Relaxed structures: Ag3Cu2In

One point defect at a time was put into Ag3Cu2In: Cu-on-Ag antisite (next to 12 Ag); In vacancy; Cu-on-In antisite. The perfect cell has 24 atoms. Its lattice was held, and the atoms relaxed.

A neutral Cu-on-Ag antisite (next to 12 Ag) in Ag3Cu2In (P-6m2), 24-atom cell, relaxed in PBE (VASP):
{"group": "P-6m2", "cell": {"a": 5.931, "c": 13.408}, "sites": [["Ag", "2g", 0, 0, 0.3188], ["Ag", "3k", 0.1651, 0.3302, 0.5], ["Ag", "6n", 0.5024, 0.0047, 0.3272], ["Cu", "1f", "2/3", "1/3", 0.5], ["Cu", "2i", "2/3", "1/3", 0.1667], ["Cu", "6n", 0.175, 0.35, 0.1662], ["In", "1a", 0, 0, 0], ["In", "3j", 0.5006, 0.0012, 0]]}

A neutral In vacancy in Ag3Cu2In (P-6m2), 24-atom cell, relaxed in PBE (VASP):
{"group": "P-6", "cell": {"a": 5.931, "c": 13.408}, "sites": [["Ag", "1b", 0, 0, 0.5], ["Ag", "2h", "1/3", "2/3", 0.3277], ["Ag", "3k", 0.4942, 0.0049, 0.5], ["Ag", "6l", 0.3351, 0.186, 0.3166], ["Cu", "2g", 0, 0, 0.1574], ["Cu", "6l", 0.0496, 0.4578, 0.1597], ["In", "3j", 0.3251, 0.2975, 0]]}

A neutral Cu-on-In antisite in Ag3Cu2In (P-6m2), 24-atom cell, relaxed in PBE (VASP):
{"group": "P-6m2", "cell": {"a": 5.931, "c": 13.408}, "sites": [["Ag", "1f", "2/3", "1/3", 0.5], ["Ag", "2g", 0, 0, 0.3258], ["Ag", "3k", 0.1681, 0.3363, 0.5], ["Ag", "6n", 0.0029, 0.5015, 0.3178], ["Cu", "1a", 0, 0, 0], ["Cu", "2i", "2/3", "1/3", 0.1626], ["Cu", "6n", 0.1497, 0.2993, 0.1597], ["In", "3j", 0.0015, 0.5007, 0]]}
